Crystal record: Y2ClF (R3m)

The starting structure is that of YCl (R-3m), with half of the Cl replaced by F in one ordered arrangement.

Method
We optimised the atoms and lattice with plane-wave PBE in Quantum ESPRESSO, keeping the symmetry. For comparison we relaxed it with the machine-learned potential PET-MAD-S 1.6.

Computing times, on virtual CPUs of a shared server
Method | k-points | One run
PBE (Quantum ESPRESSO) | 12×12×12 | 65 s on 8 CPUs
PET-MAD-S 1.6 | n/a | under 1 s on 1 CPU
One run is the wall time to compute the 4-atom cell from scratch, at fixed geometry with those k-points, plus any analysis of its bands, orbitals and charges, which differs between methods.

The density of states is a broadened average over interpolated bands, and can be 20% or more from the value at the Fermi level itself. The Fermi velocity is from interpolated bands, which at times puts it 10 to 20% too low.

Properties
Property | PBE | PET-MAD-S 1.6
Formation energy (eV/atom) | −1.979 | −2.222
Volume per atom (Å³) | 24.30 | 23.78
Bulk modulus (GPa) | n/a | 53
Density of states at E_F (states/eV per atom) | 1.69 | n/a
Mean Fermi velocity (10⁵ m/s) | 1.3 | n/a

It has no band gap in PBE, and the states at the Fermi level are mainly Y d.

Stability
At 0 K, PET-MAD-S 1.6 finds no imaginary vibration in a supercell of 16 atoms.

Structure
data_Y2ClF
_symmetry_space_group_name_H-M 'R3m'
_symmetry_Int_Tables_number 160
_cell_length_a 3.732
_cell_length_b 3.732
_cell_length_c 24.176
_cell_angle_alpha 90
_cell_angle_beta 90
_cell_angle_gamma 120
loop_
_atom_site_label
_atom_site_fract_x
_atom_site_fract_y
_atom_site_fract_z
F1 0 0 0.6064
Cl1 0 0 0.375
Y1 0 0 0.2354
Y2 0 0 0.7833